Relaxed structures: CuIn2Bi2

In CuIn2Bi2, every Cu atom was replaced by Ni, Ag or Au. Each began in the structure of CuIn2Bi2, and the atoms and the lattice relaxed within its symmetry.

AgIn2Bi2 (I4mm), held on the lattice of CuIn2Bi2, relaxed in PBE+D3(BJ) (VASP):
{"group": "I4mm", "cell": {"a": 3.293, "c": 22.746}, "sites": [["Ag", "2a", 0, 0, 0.8072], ["Bi", "2a", 0, 0, 0.2174], ["Bi", "2a", 0, 0, 0.5983], ["In", "2a", 0, 0, 0.388], ["In", "2a", 0, 0, 0.9891]]}
